Relaxed structures: GaBPSb

Biaxial strain was applied to GaBPSb in the (0001) plane. Positive strain is tensile. Indices refer to the conventional cell of the ordered crystal (P3m1). The atoms and the rest of the lattice relaxed, so that the only stress is the imposed one.

GaBPSb (P3m1), +1% biaxial strain in the (0001) plane, relaxed in PBEsol (VASP):
{"group": "P3m1", "cell": {"a": 3.779, "c": 6.254}, "sites": [["B", "1a", 0, 0, 0.0251], ["Ga", "1b", "1/3", "2/3", 0.4795], ["P", "1a", 0, 0, 0.3427], ["Sb", "1b", "1/3", "2/3", 0.9008]]}

GaBPSb (P3m1), +2% biaxial strain in the (0001) plane, relaxed in PBEsol (VASP):
{"group": "P3m1", "cell": {"a": 3.816, "c": 6.241}, "sites": [["B", "1a", 0, 0, 0.0247], ["Ga", "1b", "1/3", "2/3", 0.4786], ["P", "1a", 0, 0, 0.3435], ["Sb", "1b", "1/3", "2/3", 0.9012]]}

GaBPSb (P3m1), +3% biaxial strain in the (0001) plane, relaxed in PBEsol (VASP):
{"group": "P3m1", "cell": {"a": 3.854, "c": 6.229}, "sites": [["B", "1a", 0, 0, 0.0244], ["Ga", "1b", "1/3", "2/3", 0.4778], ["P", "1a", 0, 0, 0.3443], ["Sb", "1b", "1/3", "2/3", 0.9015]]}

GaBPSb (P3m1), +3% biaxial strain in the (0001) plane, other dimensions held, relaxed in PBEsol (VASP):
{"group": "P3m1", "cell": {"a": 3.854, "c": 6.267}, "sites": [["B", "1a", 0, 0, 0.0249], ["Ga", "1b", "1/3", "2/3", 0.4779], ["P", "1a", 0, 0, 0.3436], ["Sb", "1b", "1/3", "2/3", 0.9015]]}
